Monoclinic TiTaCN from first principles

This crystal was modelled from TiNbCN (Cm; itself made from TiN by substitution) by replacing Nb by Ta.

Method
PBEsol: plane-wave DFT (VASP), gave the structure
PET-MAD-S 1.6: machine-learned potential, relaxed for itself

Computing times, on virtual CPUs of a shared server
Method | k-points | One run
PBEsol (VASP) | 10×5×10 | 2.5 min on 6 CPUs
PET-MAD-S 1.6 | n/a | under 1 s on 1 CPU
One run is the wall time to compute the 12-atom cell from scratch, at fixed geometry with those k-points, plus any analysis of its bands, orbitals and charges, which differs between methods.

The density of states is a broadened average over interpolated bands, and can be 20% or more from the value at the Fermi level itself. The formation energy's elemental references include diamond-cubic C.

Structure
The crystal is monoclinic (Cm). Its primitive cell in extended XYZ format, in Å:
12
Lattice="0.6835 -2.9893 0 -1.3746 -0.3143 -5.9704 6.1835 2.9867 -0.015" pbc="T T T"
C 6.15 1.406 -1.537
C 2.099 0.48 -0.482
C -0.665 -1.725 -4.449
N 1.386 0.317 -3.505
N 4.123 -0.63 -2.49
N 3.396 -0.796 -5.483
Ti 1.309 -1.274 -5.011
Ti -0.679 -0.155 -2.987
Ti 4.137 0.946 -1.008
Ta 0.009 0.002 -0.007
Ta 3.487 0.797 -4.008
Ta 2.023 -1.11 -1.946

Properties
Property | PBEsol | PET-MAD-S 1.6
Formation energy (eV/atom) | −1.225 | −1.274
Volume per atom (Å³) | 10.22 | 10.43
Bulk modulus (GPa) | n/a | 254
Density of states within 0.4 eV of E_F (states/eV per atom) | 0.33 | n/a

It has no band gap in PBEsol, and the states at the Fermi level are mainly Ti d and Ta d.

Stability
At 0 K, PET-MAD-S 1.6 finds it unstable, with imaginary vibration in a supercell of 24 atoms (down to 58i cm⁻¹).